Relaxed structures: IrCoAl2

One point defect at a time was put into IrCoAl2: Ir-on-Al antisite; Co vacancy; Ir-on-Co antisite. The perfect cell has 32 atoms. Its lattice was held, and the atoms relaxed.

A neutral Ir-on-Al antisite in IrCoAl2 (P4/mmm), 32-atom cell, spin-polarized, relaxed in PBEsol (VASP):
{"group": "I4mm", "cell": {"a": 8.266, "c": 11.579}, "sites": [["Al", "2a", 0, 0, 0.1321], ["Al", "2a", 0, 0, 0.3664], ["Al", "2a", 0, 0, 0.8631], ["Al", "4b", 0, 0.5, 0.1314], ["Al", "4b", 0, 0.5, 0.3687], ["Al", "8c", 0.2481, 0.2481, 0.6324], ["Al", "8c", 0.2492, 0.2492, 0.3674], ["Co", "8d", 0, 0.2497, 0.2494], ["Co", "8d", 0, 0.2593, 0.7512], ["Ir", "2a", 0, 0, 0.6439], ["Ir", "8d", 0, 0.2491, 0.9994], ["Ir", "8d", 0, 0.2502, 0.4987]]}

A neutral Co vacancy in IrCoAl2 (P4/mmm), 32-atom cell, spin-polarized, relaxed in PBEsol (VASP):
{"group": "I4/mmm", "cell": {"a": 8.266, "c": 11.579}, "sites": [["Al", "16n", 0, 0.2449, 0.1151], ["Al", "16n", 0, 0.2502, 0.3822], ["Co", "2b", 0, 0, 0.5], ["Co", "4c", 0, 0.5, 0], ["Co", "8h", 0.246, 0.246, 0.5], ["Ir", "4d", 0, 0.5, 0.25], ["Ir", "4e", 0, 0, 0.2504], ["Ir", "8f", 0.25, 0.25, 0.25]]}

A neutral Ir-on-Co antisite in IrCoAl2 (P4/mmm), 32-atom cell, spin-polarized, relaxed in PBEsol (VASP):
{"group": "I4/mmm", "cell": {"a": 8.266, "c": 11.579}, "sites": [["Al", "16n", 0, 0.2493, 0.3832], ["Al", "16n", 0, 0.2548, 0.1195], ["Co", "2b", 0, 0, 0.5], ["Co", "4c", 0, 0.5, 0], ["Co", "8h", 0.2497, 0.2497, 0], ["Ir", "2a", 0, 0, 0], ["Ir", "4d", 0, 0.5, 0.25], ["Ir", "4e", 0, 0, 0.2518], ["Ir", "8f", 0.25, 0.25, 0.25]]}
